Relaxed structures: HfPtGe

In HfPtGe, every Hf atom was replaced by Ti or Zr. Each began in the structure of HfPtGe, and the atoms and the lattice relaxed within its symmetry.

TiPtGe (F-43m), held on the lattice of HfPtGe, relaxed in PBEsol (Quantum ESPRESSO):
{"group": "F-43m", "cell": {"a": 6.106}, "sites": [["Ge", "4a", 0, 0, 0], ["Pt", "4d", 0.25, 0.25, 0.75], ["Ti", "4b", 0, 0, 0.5]]}
